Relaxed structures: Hg2SiS4

In Hg2SiS4, one Hg atom in 10 (site 2 of 2) was replaced by Al, Ga or Bi. All runs used one cell of 35 atoms, in which the atoms and the lattice relaxed.

Hg2SiS4 (I-4), relaxed in r2SCAN+D4:
{"group": "I-4", "cell": {"a": 5.44, "c": 10.805}, "sites": [["Hg", "2a", 0, 0, 0], ["Hg", "2c", 0, 0.5, 0.25], ["S", "8g", 0.1856, 0.7557, 0.6233], ["Si", "2b", 0, 0, 0.5]]}

Al substituting for Hg (site 2 of 2) in Hg2SiS4 (I-4), 1 in 10, relaxed in r2SCAN:
{"group": "I-4", "cell": {"a": 12.41, "c": 10.572}, "sites": [["Al", "2c", 0, 0.5, 0.25], ["Hg", "2b", 0, 0, 0.5], ["Hg", "8g", 0.0973, 0.7997, 0.7469], ["Hg", "8g", 0.1027, 0.295, 0.0011], ["S", "8g", 0.0271, 0.639, 0.6204], ["S", "8g", 0.038, 0.1773, 0.3707], ["S", "8g", 0.0603, 0.1218, 0.8762], ["S", "8g", 0.0703, 0.6411, 0.1373], ["S", "8g", 0.2171, 0.2509, 0.6162], ["Si", "2a", 0, 0, 0], ["Si", "8g", 0.0919, 0.3022, 0.4928]]}

Al substituting for Hg (site 2 of 2) in Hg2SiS4 (I-4), 1 in 10, relaxed in PBEsol:
{"group": "I-4", "cell": {"a": 12.214, "c": 10.514}, "sites": [["Al", "2c", 0, 0.5, 0.25], ["Hg", "2b", 0, 0, 0.5], ["Hg", "8g", 0.0973, 0.7997, 0.7477], ["Hg", "8g", 0.1021, 0.2961, 0.0024], ["S", "8g", 0.0269, 0.6361, 0.6236], ["S", "8g", 0.0353, 0.1765, 0.3686], ["S", "8g", 0.0633, 0.1226, 0.8744], ["S", "8g", 0.0704, 0.6452, 0.1383], ["S", "8g", 0.218, 0.2467, 0.6196], ["Si", "2a", 0, 0, 0], ["Si", "8g", 0.0923, 0.3015, 0.4939]]}

Al substituting for Hg (site 2 of 2) in Hg2SiS4 (I-4), 1 in 10, relaxed in r2SCAN+D4:
{"group": "I-4", "cell": {"a": 12.355, "c": 10.451}, "sites": [["Al", "2c", 0, 0.5, 0.25], ["Hg", "2b", 0, 0, 0.5], ["Hg", "8g", 0.0974, 0.8, 0.747], ["Hg", "8g", 0.1022, 0.2953, 0.0007], ["S", "8g", 0.0264, 0.6378, 0.6224], ["S", "8g", 0.0366, 0.1777, 0.3697], ["S", "8g", 0.062, 0.1212, 0.8748], ["S", "8g", 0.0707, 0.6423, 0.1381], ["S", "8g", 0.2172, 0.2491, 0.6177], ["Si", "2a", 0, 0, 0], ["Si", "8g", 0.0921, 0.302, 0.4934]]}

Ga substituting for Hg (site 2 of 2) in Hg2SiS4 (I-4), 1 in 10, relaxed in r2SCAN:
{"group": "I-4", "cell": {"a": 12.407, "c": 10.581}, "sites": [["Ga", "2c", 0, 0.5, 0.25], ["Hg", "2b", 0, 0, 0.5], ["Hg", "8g", 0.097, 0.8, 0.7461], ["Hg", "8g", 0.1024, 0.2949, 0.0013], ["S", "8g", 0.0271, 0.6388, 0.6203], ["S", "8g", 0.038, 0.1779, 0.3707], ["S", "8g", 0.0605, 0.1217, 0.8761], ["S", "8g", 0.0703, 0.6432, 0.1365], ["S", "8g", 0.2175, 0.2512, 0.6162], ["Si", "2a", 0, 0, 0], ["Si", "8g", 0.0922, 0.3025, 0.4931]]}

Ga substituting for Hg (site 2 of 2) in Hg2SiS4 (I-4), 1 in 10, relaxed in PBEsol:
{"group": "I-4", "cell": {"a": 12.206, "c": 10.532}, "sites": [["Ga", "2c", 0, 0.5, 0.25], ["Hg", "2b", 0, 0, 0.5], ["Hg", "8g", 0.097, 0.8, 0.7472], ["Hg", "8g", 0.1018, 0.2959, 0.0019], ["S", "8g", 0.0269, 0.636, 0.6235], ["S", "8g", 0.0353, 0.177, 0.3689], ["S", "8g", 0.0637, 0.1223, 0.8742], ["S", "8g", 0.0704, 0.6471, 0.1375], ["S", "8g", 0.2185, 0.247, 0.6195], ["Si", "2a", 0, 0, 0], ["Si", "8g", 0.0926, 0.3018, 0.4942]]}

Ga substituting for Hg (site 2 of 2) in Hg2SiS4 (I-4), 1 in 10, relaxed in r2SCAN+D4:
{"group": "I-4", "cell": {"a": 12.351, "c": 10.46}, "sites": [["Ga", "2c", 0, 0.5, 0.25], ["Hg", "2b", 0, 0, 0.5], ["Hg", "8g", 0.097, 0.8004, 0.746], ["Hg", "8g", 0.1021, 0.295, 0.001], ["S", "8g", 0.0266, 0.6375, 0.6222], ["S", "8g", 0.0366, 0.1785, 0.3696], ["S", "8g", 0.0622, 0.1211, 0.8747], ["S", "8g", 0.0706, 0.6445, 0.1373], ["S", "8g", 0.2175, 0.2495, 0.6178], ["Si", "2a", 0, 0, 0], ["Si", "8g", 0.0924, 0.3024, 0.4936]]}

Bi substituting for Hg (site 2 of 2) in Hg2SiS4 (I-4), 1 in 10, relaxed in r2SCAN:
{"group": "I-4", "cell": {"a": 12.398, "c": 10.915}, "sites": [["Bi", "2c", 0, 0.5, 0.25], ["Hg", "2b", 0, 0, 0.5], ["Hg", "8g", 0.103, 0.8019, 0.7511], ["Hg", "8g", 0.107, 0.2986, 0.9873], ["S", "8g", 0.0207, 0.6439, 0.6267], ["S", "8g", 0.0425, 0.1774, 0.3813], ["S", "8g", 0.0556, 0.1217, 0.8762], ["S", "8g", 0.0796, 0.664, 0.111], ["S", "8g", 0.2244, 0.2381, 0.626], ["Si", "2a", 0, 0, 0], ["Si", "8g", 0.1012, 0.2961, 0.5065]]}

Bi substituting for Hg (site 2 of 2) in Hg2SiS4 (I-4), 1 in 10, relaxed in PBEsol:
{"group": "I-4", "cell": {"a": 12.195, "c": 10.851}, "sites": [["Bi", "2c", 0, 0.5, 0.25], ["Hg", "2b", 0, 0, 0.5], ["Hg", "8g", 0.1022, 0.8016, 0.7506], ["Hg", "8g", 0.1056, 0.2998, 0.9912], ["S", "8g", 0.0211, 0.6405, 0.6284], ["S", "8g", 0.0398, 0.1773, 0.3789], ["S", "8g", 0.0587, 0.1228, 0.8746], ["S", "8g", 0.0798, 0.6683, 0.113], ["S", "8g", 0.2254, 0.235, 0.6288], ["Si", "2a", 0, 0, 0], ["Si", "8g", 0.1016, 0.2958, 0.5068]]}

Bi substituting for Hg (site 2 of 2) in Hg2SiS4 (I-4), 1 in 10, relaxed in r2SCAN+D4:
{"group": "I-4", "cell": {"a": 12.347, "c": 10.767}, "sites": [["Bi", "2c", 0, 0.5, 0.25], ["Hg", "2b", 0, 0, 0.5], ["Hg", "8g", 0.1028, 0.8019, 0.7514], ["Hg", "8g", 0.1066, 0.2991, 0.9874], ["S", "8g", 0.0198, 0.6424, 0.6284], ["S", "8g", 0.041, 0.1779, 0.3799], ["S", "8g", 0.0572, 0.1212, 0.8746], ["S", "8g", 0.0802, 0.6658, 0.1123], ["S", "8g", 0.2243, 0.2365, 0.6276], ["Si", "2a", 0, 0, 0], ["Si", "8g", 0.1015, 0.2959, 0.5067]]}
